Relaxed structures: ZrTe

In ZrTe, every Zr atom was replaced by Sn or Tb. Each began in the structure of ZrTe, and the atoms and the lattice relaxed within its symmetry.

SnTe (P-6m2), unstable to distortion according to a learned potential, relaxed in PBE (VASP):
{"group": "P-6m2", "cell": {"a": 4.269, "c": 4.171}, "sites": [["Sn", "1e", "2/3", "1/3", 0], ["Te", "1b", 0, 0, 0.5]]}

TbTe (P-6m2), spin-polarized, relaxed in PBE (VASP):
{"group": "P-6m2", "cell": {"a": 4.201, "c": 4.102}, "sites": [["Tb", "1e", "2/3", "1/3", 0], ["Te", "1b", 0, 0, 0.5]]}

TbTe (P-6m2), held on the lattice of ZrTe, spin-polarized, relaxed in PBE (VASP):
{"group": "P-6m2", "cell": {"a": 3.795, "c": 3.89}, "sites": [["Tb", "1e", "2/3", "1/3", 0], ["Te", "1b", 0, 0, 0.5]]}
